Relaxed structures: MoO3

The amount of P in MoO3 was varied, by putting it in place of one Mo atom in cells of 64, 32 and 16 atoms. In each cell the atoms and the lattice relaxed.

MoO3 (P21/m), relaxed in LDA (GPAW):
{"group": "P2_1/m", "cell": {"a": 3.836, "b": 3.64, "c": 6.996, "beta": 103.6}, "sites": [["Mo", "2e", 0.164, 0.75, 0.209], ["O", "2e", 0.0559, 0.25, 0.1325], ["O", "2e", 0.2265, 0.75, 0.4507], ["O", "2e", 0.4036, 0.25, 0.8236]]}

P substituting for Mo in MoO3 (P21/m), 6.25% P, spin-polarized, relaxed in r2SCAN+rVV10 (our DFT code):
64
Lattice="6.1697 0 7.0628 -1.6768 7.213 7.0763 -1.6768 -7.213 7.0763" pbc="T T T"
Mo 0.293 -0.748 1.419
O 0.156 -0.627 3.074
O 2.105 0.981 3.96
Mo 1.943 -2.685 5.579
Mo 1.93 0.921 5.619
O 0.216 -2.634 5.777
O 0.197 0.878 5.841
O 2.302 -0.88 6.166
O 2.237 2.705 6.23
O -1.564 -5.863 7.867
O -1.564 -3.153 7.867
O 2.318 -2.691 7.988
O 2.104 0.894 8.014
O -1.683 0.807 8.137
O -1.683 4.602 8.137
O 0.335 -1.05 8.277
O 4.303 -0.693 8.33
O 0.252 2.705 8.379
P -1.066 -4.508 8.502
O 0.445 -4.508 8.497
Mo -1.384 -1.055 8.495
Mo 2.569 -0.867 8.538
O 4.127 2.705 8.52
Mo 2.556 -4.508 8.582
Mo -1.46 2.705 8.632
Mo 2.441 2.705 8.666
O -1.477 -4.508 10.007
O 2.507 -4.508 10.248
O -1.521 -1.176 10.15
O 2.344 -0.873 10.191
O -1.607 2.705 10.295
O 2.228 2.705 10.331
O 4.349 -2.398 10.887
O 0.429 -2.784 11.037
O 0.425 0.836 10.996
O 0.425 4.574 10.996
O 4.333 0.932 11.094
O 4.333 4.478 11.094
Mo 4.197 -2.706 12.524
O 4.617 -4.508 12.612
Mo 0.253 -2.724 12.696
Mo 0.266 0.882 12.656
O 2.48 -6.251 12.824
O 2.48 -2.765 12.824
Mo 4.181 0.893 12.751
Mo 4.181 4.517 12.751
O -1.479 -2.682 12.917
O -1.46 0.831 12.853
O 2.45 0.906 12.949
O 2.45 4.504 12.949
O 0.625 -0.923 13.242
O 0.534 2.705 13.205
O 4.468 -0.945 13.323
O 4.497 2.705 13.345
O 4.468 6.355 13.323
O 0.427 -2.697 15.091
O 0.641 0.888 15.064
O 2.626 -1.11 15.406
O -1.342 -0.753 15.353
O 2.612 2.705 15.369
Mo 0.892 -0.936 15.614
O 0.667 -0.93 17.268
O 2.672 0.594 17.964
Mo 2.52 0.903 19.6

P substituting for Mo in MoO3 (P21/m), 6.25% P, spin-polarized, relaxed in rVV10 (our DFT code):
64
Lattice="6.2314 0 7.2194 -1.69 7.2875 7.2302 -1.69 -7.2875 7.2302" pbc="T T T"
Mo 0.286 -0.753 1.455
O 0.151 -0.621 3.133
O 2.133 0.972 4.043
Mo 1.962 0.927 5.724
O 0.226 -2.657 5.899
O 0.207 0.884 5.955
O 2.333 -0.889 6.293
O 2.261 2.733 6.34
O -1.572 -5.923 8.039
O -1.572 -3.186 8.039
O 2.349 -2.72 8.172
O 2.114 0.906 8.202
O 2.114 4.56 8.202
O -1.7 0.814 8.339
O -1.7 4.652 8.339
O 0.339 -1.064 8.461
O 4.34 -0.695 8.512
O 0.251 2.733 8.57
P -1.09 -4.555 8.722
O 0.45 -4.555 8.698
Mo -1.404 -1.069 8.686
Mo 2.585 -0.875 8.733
O 4.157 2.733 8.687
Mo 2.574 -4.555 8.779
Mo -1.485 2.733 8.835
Mo 2.448 2.733 8.862
O -1.513 -4.555 10.217
O -1.539 -1.201 10.363
O 2.376 -0.886 10.41
O 2.531 -4.555 10.468
O -1.624 2.733 10.521
O 2.262 2.733 10.553
O 4.399 -2.407 11.144
O 0.442 0.847 11.241
O 0.442 4.619 11.241
O 0.443 -2.794 11.273
O 4.38 0.927 11.338
O 4.38 4.538 11.338
Mo 4.252 -2.729 12.801
O 4.664 -4.555 12.88
Mo 0.286 0.89 12.924
Mo 0.286 4.576 12.924
Mo 0.272 -2.749 12.954
Mo 4.238 0.903 13.018
Mo 4.238 4.562 13.018
O 2.513 -6.315 13.102
O 2.513 -2.794 13.102
O -1.464 0.835 13.129
O -1.483 -2.706 13.186
O 2.484 0.924 13.229
O 2.484 4.542 13.229
O 0.643 -0.933 13.523
O 0.54 2.733 13.485
O 4.516 -0.948 13.62
O 4.555 2.733 13.625
O 4.516 6.414 13.62
O 0.659 0.898 15.402
O 2.65 -1.127 15.742
O -1.351 -0.758 15.691
O 2.644 2.733 15.714
Mo 0.895 -0.947 15.963
O 0.686 -0.936 17.64
O 2.709 0.585 18.374
Mo 2.562 0.907 20.032

P substituting for Mo in MoO3 (P21/m), 12.5% P, spin-polarized, relaxed in r2SCAN+rVV10 (our DFT code):
32
Lattice="-0.0116 -7.2263 -0.0721 2.168 -3.5218 7.2553 -7.7598 3.6002 0.0949" pbc="T T T"
O 0.056 -3.247 0.713
O 0.098 -5.886 0.835
O -3.915 -2.733 0.987
O -3.888 0.838 1.018
O -5.965 -4.58 1.174
O -1.788 -0.97 1.234
Mo 0.151 -7.737 1.359
Mo -3.708 -4.559 1.608
O -5.679 -0.954 1.563
P -7.172 -0.854 1.55
Mo -3.577 -0.946 1.562
O -2.02 -4.587 1.675
O 0.076 -4.475 2.928
O 0.092 -7.782 3.026
O -4.136 -4.526 3.23
O -3.58 -0.921 3.223
O -5.835 0.612 4.082
O -1.843 -6.226 4.166
O -1.792 -2.653 4.18
O -5.8 -2.236 4.235
Mo -5.895 -6.287 5.644
O -5.577 -4.472 5.733
Mo -2.018 -6.26 5.821
Mo -1.988 -2.638 5.837
Mo -5.898 -2.623 5.859
O -3.766 -6.297 5.993
O -3.723 -2.607 6.02
O 0.169 -2.624 6.035
O 0.136 -6.273 6.059
O -1.71 -8.066 6.405
O -1.733 -4.456 6.418
O -5.63 -0.807 6.598

P substituting for Mo in MoO3 (P21/m), 12.5% P, spin-polarized, relaxed in rVV10 (our DFT code):
32
Lattice="-0.0144 -7.308 -0.0752 2.2037 -3.5586 7.3427 -7.8577 3.6382 0.0872" pbc="T T T"
O 0.058 -3.282 0.75
O 0.101 -5.962 0.885
O -3.962 -2.764 1.002
O -3.945 0.845 1.032
O -6.035 -4.627 1.194
O -1.813 -0.971 1.252
Mo 0.15 -7.826 1.391
Mo -3.774 -4.61 1.63
O -5.752 -0.962 1.578
Mo -3.622 -0.955 1.582
P -7.266 -0.856 1.619
O -2.063 -4.651 1.655
O 0.087 -4.504 2.999
O 0.085 -7.887 3.082
O -4.168 -4.577 3.284
O -3.627 -0.935 3.267
O -5.865 0.632 4.116
O -1.867 -6.295 4.178
O -1.829 -2.681 4.192
O -5.865 -2.275 4.265
Mo -5.96 -6.362 5.698
O -5.65 -4.524 5.812
Mo -2.035 -6.329 5.857
Mo -5.963 -2.654 5.915
Mo -2.009 -2.667 5.874
O -3.802 -6.363 6.047
O 0.146 -6.338 6.117
O 0.175 -2.66 6.068
O -3.766 -2.639 6.077
O -1.726 -8.157 6.44
O -1.748 -4.504 6.464
O -5.691 -0.818 6.667

P substituting for Mo in MoO3 (P21/m), 25% P, spin-polarized, relaxed in r2SCAN+rVV10 (our DFT code):
16
Lattice="-4.0835 3.3937 -0.0592 -4.0835 -3.3937 -0.0592 2.4752 0 7.2288" pbc="T T T"
O -4.101 -2.167 0.964
O -4.101 0.47 0.964
O -6.373 -0.848 1.267
O -1.983 -0.848 1.284
P -3.48 -0.848 1.527
Mo -3.951 2.545 1.492
O -3.568 -0.848 3.076
O -0.067 -0.848 3.209
O -5.872 0.517 3.917
O -1.789 1.18 3.976
Mo -1.975 -2.55 5.604
Mo -1.975 0.853 5.604
O -1.285 -0.848 5.845
O -3.671 0.617 5.796
O 0.413 1.08 5.856
O -1.757 2.545 6.501

P substituting for Mo in MoO3 (P21/m), 25% P, spin-polarized, relaxed in rVV10 (our DFT code):
16
Lattice="-4.1294 3.4305 -0.0597 -4.1294 -3.4305 -0.0597 2.5023 0 7.3397" pbc="T T T"
O -4.138 -2.189 0.994
O -4.138 0.474 0.994
O -6.433 -0.858 1.279
O -1.998 -0.858 1.312
Mo -3.988 2.573 1.511
P -3.516 -0.858 1.597
O -3.617 -0.858 3.142
O -0.063 -0.858 3.253
O -5.947 0.525 3.966
O -1.817 1.19 4.025
Mo -2.002 -2.578 5.677
Mo -2.002 0.863 5.677
O -1.308 -0.858 5.927
O -3.717 0.623 5.877
O 0.413 1.092 5.937
O -1.784 2.573 6.594

P substituting for Mo in MoO3 (P21/m), 25% P, spin-polarized, relaxed in LDA (GPAW):
16
Lattice="-3.9751 3.3766 -0.0245 -3.9751 -3.3766 -0.0245 2.3507 0 7.0449" pbc="T T T"
O -3.979 -2.187 0.936
O -3.979 0.499 0.936
O -6.143 -0.844 1.324
O -1.912 -0.844 1.282
Mo -3.82 2.532 1.472
P -3.42 -0.844 1.564
O -3.574 -0.844 3.078
O -0.082 -0.844 3.136
O -5.772 0.518 3.862
O -1.797 1.17 3.887
Mo -1.963 -2.533 5.5
Mo -1.963 0.844 5.5
O -1.309 -0.844 5.705
O -3.645 0.622 5.699
O 0.33 1.067 5.724
O -1.768 2.532 6.362
